Relaxed structures: Sn4PtS8Se2

The amount of Sb in Sn4PtS8Se2 was varied, by putting it in place of one Sn atom (site 2 of 4) in cells of 45 and 15 atoms. In each cell the atoms and the lattice relaxed.

Sb substituting for Sn (site 2 of 4) in Sn4PtS8Se2 (P3m1), 8.33% Sb, spin-polarized, relaxed in r2SCAN+D3(BJ):
{"group": "P31m", "cell": {"a": 6.362, "c": 29.274}, "sites": [["Pt", "1a", 0, 0, 0.4059], ["Pt", "2b", "1/3", "2/3", 0.4059], ["S", "3c", 0, 0.3333, 0.6416], ["S", "3c", 0, 0.3333, 0.4463], ["S", "3c", 0, 0.3333, 0.2606], ["S", "3c", 0, 0.3336, 0.0492], ["S", "3c", 0, 0.3413, 0.8462], ["S", "3c", 0, 0.6593, 0.745], ["S", "3c", 0, 0.6666, 0.5421], ["S", "3c", 0, 0.6668, 0.9496], ["Sb", "1a", 0, 0, 0.7955], ["Se", "3c", 0, 0.6667, 0.3613], ["Se", "3c", 0, 0.6667, 0.1553], ["Sn", "1a", 0, 0, 0.2104], ["Sn", "1a", 0, 0, 0.5917], ["Sn", "1a", 0, 0, 0.9993], ["Sn", "2b", "1/3", "2/3", 0.2104], ["Sn", "2b", "1/3", "2/3", 0.5918], ["Sn", "2b", "1/3", "2/3", 0.7955], ["Sn", "2b", "1/3", "2/3", 0.9992]]}

Sb substituting for Sn (site 2 of 4) in Sn4PtS8Se2 (P3m1), 8.33% Sb, spin-polarized, relaxed in rVV10:
{"group": "P31m", "cell": {"a": 6.519, "c": 28.516}, "sites": [["Pt", "1a", 0, 0, 0.5937], ["Pt", "2b", "1/3", "2/3", 0.5937], ["S", "3c", 0, 0.3333, 0.3577], ["S", "3c", 0, 0.3333, 0.5519], ["S", "3c", 0, 0.3334, 0.7351], ["S", "3c", 0, 0.334, 0.9482], ["S", "3c", 0, 0.3436, 0.1521], ["S", "3c", 0, 0.6576, 0.258], ["S", "3c", 0, 0.6664, 0.4618], ["S", "3c", 0, 0.667, 0.0524], ["Sb", "1a", 0, 0, 0.205], ["Se", "3c", 0, 0.6667, 0.6401], ["Se", "3c", 0, 0.6667, 0.8457], ["Sn", "1a", 0, 0, 0.0005], ["Sn", "1a", 0, 0, 0.4097], ["Sn", "1a", 0, 0, 0.7879], ["Sn", "2b", "1/3", "2/3", 0.0007], ["Sn", "2b", "1/3", "2/3", 0.2052], ["Sn", "2b", "1/3", "2/3", 0.4097], ["Sn", "2b", "1/3", "2/3", 0.7879]]}

Sb substituting for Sn (site 2 of 4) in Sn4PtS8Se2 (P3m1), 25% Sb, relaxed in r2SCAN+D3(BJ):
15
Lattice="3.674 0 0 -1.837 -3.1818 0 0 0 -29.3338" pbc="T T T"
S 1.837 -1.061 -27.883
S 0 -2.121 -24.892
Sb 0 0 -23.339
S 1.837 -1.061 -21.791
S 0 -2.121 -18.795
Sn 0 0 -17.333
S 1.837 -1.061 -15.879
S 0 -2.121 -13.078
Pt 0 0 -11.896
Se 1.837 -1.061 -10.592
S 0 -2.121 -7.646
Sn 0 0 -6.178
Se 1.837 -1.061 -4.564
S 0 -2.121 -1.466
Sn 0 0 -0.004

Sb substituting for Sn (site 2 of 4) in Sn4PtS8Se2 (P3m1), 25% Sb, relaxed in rVV10:
15
Lattice="3.7651 0 0 -1.8825 -3.2607 0 0 0 -28.6358" pbc="T T T"
S 1.883 -1.087 -27.169
S 0 -2.174 -24.353
Sb 0 0 -22.771
S 1.883 -1.087 -21.193
S 0 -2.174 -18.373
Sn 0 0 -16.884
S 1.883 -1.087 -15.402
S 0 -2.174 -12.808
Pt 0 0 -11.615
Se 1.883 -1.087 -10.294
S 0 -2.174 -7.575
Sn 0 0 -6.071
Se 1.883 -1.087 -4.423
S 0 -2.174 -1.506
Sn 0 0 -0.014
